VGeSi (I4mm)

This crystal was derived from WGeSi (I4mm; itself made from WSi2 by substitution) by replacing W by V.

Structure relaxed by PBE in the program GPAW. Relaxed separately: the machine-learned potential PET-OMat-S, r2SCAN (our DFT code) and LDA (our DFT code).

Computing times, on virtual CPUs of a shared Intel Xeon (Granite Rapids) server
Method | k-points | One run
PBE (GPAW) | 14×14×14 | not given
LDA (our DFT code) | 14×14×14 | 68 s on 1 CPU
r2SCAN (our DFT code) | 14×14×14 | 99 s on 1 CPU
PET-OMat-S | n/a | under 1 s on 1 CPU
One run is the wall time to compute the 3-atom cell from scratch, at fixed geometry with those k-points, plus any analysis of its bands, orbitals and charges, which differs between methods.

The density of states is a broadened average over interpolated bands, and can be 20% or more from the value at the Fermi level itself. The Fermi velocity is from interpolated bands, which at times puts it 10 to 20% too low.

Formation energy (eV/atom): PBE gives −0.241, PET-OMat-S gives −0.221, r2SCAN gives −0.202, LDA gives −0.335
Volume per atom (Å³): PBE gives 13.90, PET-OMat-S gives 13.86, r2SCAN gives 13.50, LDA gives 13.07
Bulk modulus (GPa): PET-OMat-S gives 150
Density of states at E_F (states/eV per atom): PBE gives 0.43, r2SCAN gives 0.39, LDA gives 0.40
Mean Fermi velocity (10⁵ m/s): PBE gives 4.9, r2SCAN gives 5.4, LDA gives 5.1

It has no band gap in PBE, and the states at the Fermi level are mainly V d.

At 0 K, PET-OMat-S finds no imaginary vibration in a supercell of 24 atoms.

data_VGeSi
_symmetry_space_group_name_H-M 'I4mm'
_symmetry_Int_Tables_number 107
_cell_length_a 3.218
_cell_length_b 3.218
_cell_length_c 8.057
_cell_angle_alpha 90
_cell_angle_beta 90
_cell_angle_gamma 90
loop_
_atom_site_label
_atom_site_fract_x
_atom_site_fract_y
_atom_site_fract_z
Si1 0 0 0.3394
Ge1 0 0 0.6641
V1 0 0 0.9965